Relaxed structures: CsAgF3

In CsAgF3, one Cs atom in 6 was replaced by K, Rb or Ba. All runs used one cell of 30 atoms, in which the atoms and the lattice relaxed.

CsAgF3 (I4/mcm), relaxed in PBEsol:
{"group": "I4/mcm", "cell": {"a": 6.322, "c": 8.663}, "sites": [["Ag", "4d", 0, 0.5, 0], ["Cs", "4a", 0, 0, 0.25], ["F", "4b", 0, 0.5, 0.25], ["F", "8h", 0.2331, 0.2669, 0.5]]}

K substituting for Cs in CsAgF3 (I4/mcm), 1 in 6, relaxed in r2SCAN:
{"group": "I422", "cell": {"a": 6.305, "c": 26.067}, "sites": [["Ag", "4d", 0, 0.5, 0.25], ["Ag", "8f", 0, 0.5, 0.0819], ["Cs", "2a", 0, 0, 0], ["Cs", "4e", 0, 0, 0.1657], ["Cs", "4e", 0, 0, 0.3339], ["F", "4c", 0, 0.5, 0], ["F", "8f", 0, 0.5, 0.1648], ["F", "8j", 0.2376, 0.2624, 0.75], ["F", "16k", 0.2273, 0.2587, 0.42], ["K", "2b", 0, 0, 0.5]]}

K substituting for Cs in CsAgF3 (I4/mcm), 1 in 6, relaxed in PBEsol:
{"group": "I422", "cell": {"a": 6.275, "c": 25.976}, "sites": [["Ag", "4d", 0, 0.5, 0.25], ["Ag", "8f", 0, 0.5, 0.0822], ["Cs", "2a", 0, 0, 0], ["Cs", "4e", 0, 0, 0.166], ["Cs", "4e", 0, 0, 0.3339], ["F", "4c", 0, 0.5, 0], ["F", "8f", 0, 0.5, 0.1653], ["F", "8j", 0.2373, 0.2627, 0.75], ["F", "16k", 0.2289, 0.2591, 0.4195], ["K", "2b", 0, 0, 0.5]]}

Rb substituting for Cs in CsAgF3 (I4/mcm), 1 in 6, relaxed in r2SCAN:
{"group": "I422", "cell": {"a": 6.322, "c": 26.075}, "sites": [["Ag", "4d", 0, 0.5, 0.25], ["Ag", "8f", 0, 0.5, 0.0825], ["Cs", "2a", 0, 0, 0], ["Cs", "4e", 0, 0, 0.1661], ["Cs", "4e", 0, 0, 0.3337], ["F", "4c", 0, 0.5, 0], ["F", "8f", 0, 0.5, 0.1656], ["F", "8j", 0.2357, 0.2643, 0.75], ["F", "16k", 0.2297, 0.2618, 0.4187], ["Rb", "2b", 0, 0, 0.5]]}

Rb substituting for Cs in CsAgF3 (I4/mcm), 1 in 6, relaxed in PBEsol:
{"group": "I422", "cell": {"a": 6.291, "c": 25.984}, "sites": [["Ag", "4d", 0, 0.5, 0.25], ["Ag", "8f", 0, 0.5, 0.0827], ["Cs", "2a", 0, 0, 0], ["Cs", "4e", 0, 0, 0.1662], ["Cs", "4e", 0, 0, 0.3336], ["F", "4c", 0, 0.5, 0], ["F", "8f", 0, 0.5, 0.1658], ["F", "8j", 0.2357, 0.2643, 0.75], ["F", "16k", 0.2307, 0.262, 0.4184], ["Rb", "2b", 0, 0, 0.5]]}

Ba substituting for Cs in CsAgF3 (I4/mcm), 1 in 6, relaxed in r2SCAN:
{"group": "I422", "cell": {"a": 6.322, "c": 26.214}, "sites": [["Ag", "4d", 0, 0.5, 0.25], ["Ag", "8f", 0, 0.5, 0.0824], ["Ba", "2b", 0, 0, 0.5], ["Cs", "2a", 0, 0, 0], ["Cs", "4e", 0, 0, 0.1659], ["Cs", "4e", 0, 0, 0.3329], ["F", "4c", 0, 0.5, 0], ["F", "8f", 0, 0.5, 0.1653], ["F", "8j", 0.2384, 0.2616, 0.75], ["F", "16k", 0.2246, 0.2374, 0.4248]]}

Ba substituting for Cs in CsAgF3 (I4/mcm), 1 in 6, relaxed in PBEsol:
{"group": "I422", "cell": {"a": 6.288, "c": 26.133}, "sites": [["Ag", "4d", 0, 0.5, 0.25], ["Ag", "8f", 0, 0.5, 0.0822], ["Ba", "2b", 0, 0, 0.5], ["Cs", "2a", 0, 0, 0], ["Cs", "4e", 0, 0, 0.1669], ["Cs", "4e", 0, 0, 0.3328], ["F", "4c", 0, 0.5, 0], ["F", "8f", 0, 0.5, 0.1649], ["F", "8j", 0.2392, 0.2608, 0.75], ["F", "16k", 0.2228, 0.2381, 0.4252]]}
